Relaxed structures: KLiTe2

Hydrostatic pressure was applied to KLiTe2. The atoms and the lattice relaxed at each pressure.

KLiTe2 (P63/mmc), unstable to distortion according to a learned potential, relaxed in PBEsol (VASP):
{"group": "P6_3/mmc", "cell": {"a": 4.885, "c": 13.158}, "sites": [["K", "2a", 0, 0, 0], ["Li", "2c", "1/3", "2/3", 0.25], ["Te", "4f", "1/3", "2/3", 0.645]]}

KLiTe2 (P63/mmc), unstable to distortion according to a learned potential, relaxed in AM05 (ABINIT):
{"group": "P6_3/mmc", "cell": {"a": 4.953, "c": 13.322}, "sites": [["K", "2a", 0, 0, 0], ["Li", "2c", "1/3", "2/3", 0.25], ["Te", "4f", "1/3", "2/3", 0.6464]]}

KLiTe2 (P63/mmc), unstable to distortion according to a learned potential, relaxed in r2SCAN (GPAW):
{"group": "P6_3/mmc", "cell": {"a": 4.94, "c": 13.312}, "sites": [["K", "2a", 0, 0, 0], ["Li", "2c", "1/3", "2/3", 0.25], ["Te", "4f", "1/3", "2/3", 0.6465]]}

KLiTe2 (P63/mmc), unstable to distortion according to a learned potential, relaxed in PW91 (SIESTA):
{"group": "P6_3/mmc", "cell": {"a": 5.034, "c": 13.178}, "sites": [["K", "2a", 0, 0, 0], ["Li", "2c", "1/3", "2/3", 0.25], ["Te", "4f", "1/3", "2/3", 0.6428]]}

KLiTe2 (P63/mmc), at 1.5 GPa, relaxed in PBEsol (VASP):
{"group": "P6_3/mmc", "cell": {"a": 4.759, "c": 12.901}, "sites": [["K", "2a", 0, 0, 0], ["Li", "2c", "1/3", "2/3", 0.25], ["Te", "4f", "1/3", "2/3", 0.6436]]}

KLiTe2 (P63/mmc), at 1.5 GPa, relaxed in r2SCAN (GPAW):
{"group": "P6_3/mmc", "cell": {"a": 4.812, "c": 13.056}, "sites": [["K", "2a", 0, 0, 0], ["Li", "2c", "1/3", "2/3", 0.25], ["Te", "4f", "1/3", "2/3", 0.6451]]}

KLiTe2 (P63/mmc), at 1.5 GPa, relaxed in PW91 (SIESTA):
{"group": "P6_3/mmc", "cell": {"a": 4.879, "c": 12.935}, "sites": [["K", "2a", 0, 0, 0], ["Li", "2c", "1/3", "2/3", 0.25], ["Te", "4f", "1/3", "2/3", 0.6414]]}

KLiTe2 (P63/mmc), at 3 GPa, relaxed in PBEsol (VASP):
{"group": "P6_3/mmc", "cell": {"a": 4.647, "c": 12.785}, "sites": [["K", "2a", 0, 0, 0], ["Li", "2c", "1/3", "2/3", 0.25], ["Te", "4f", "1/3", "2/3", 0.6431]]}

KLiTe2 (P63/mmc), at 3 GPa, relaxed in r2SCAN (GPAW):
{"group": "P6_3/mmc", "cell": {"a": 4.713, "c": 12.884}, "sites": [["K", "2a", 0, 0, 0], ["Li", "2c", "1/3", "2/3", 0.25], ["Te", "4f", "1/3", "2/3", 0.6443]]}

KLiTe2 (P63/mmc), at 3 GPa, relaxed in PW91 (SIESTA):
{"group": "P6_3/mmc", "cell": {"a": 4.77, "c": 12.786}, "sites": [["K", "2a", 0, 0, 0], ["Li", "2c", "1/3", "2/3", 0.25], ["Te", "4f", "1/3", "2/3", 0.6408]]}

KLiTe2 (P63/mmc), at 6 GPa, relaxed in PBEsol (VASP):
{"group": "P6_3/mmc", "cell": {"a": 4.43, "c": 12.846}, "sites": [["K", "2a", 0, 0, 0], ["Li", "2c", "1/3", "2/3", 0.25], ["Te", "4f", "1/3", "2/3", 0.6442]]}

KLiTe2 (P63/mmc), at 6 GPa, relaxed in AM05 (ABINIT):
{"group": "P6_3/mmc", "cell": {"a": 4.46, "c": 12.891}, "sites": [["K", "2a", 0, 0, 0], ["Li", "2c", "1/3", "2/3", 0.25], ["Te", "4f", "1/3", "2/3", 0.6445]]}

KLiTe2 (P63/mmc), at 6 GPa, relaxed in r2SCAN (GPAW):
{"group": "P6_3/mmc", "cell": {"a": 4.548, "c": 12.711}, "sites": [["K", "2a", 0, 0, 0], ["Li", "2c", "1/3", "2/3", 0.25], ["Te", "4f", "1/3", "2/3", 0.6438]]}

KLiTe2 (P63/mmc), at 6 GPa, relaxed in PW91 (SIESTA):
{"group": "P6_3/mmc", "cell": {"a": 4.542, "c": 12.824}, "sites": [["K", "2a", 0, 0, 0], ["Li", "2c", "1/3", "2/3", 0.25], ["Te", "4f", "1/3", "2/3", 0.6418]]}
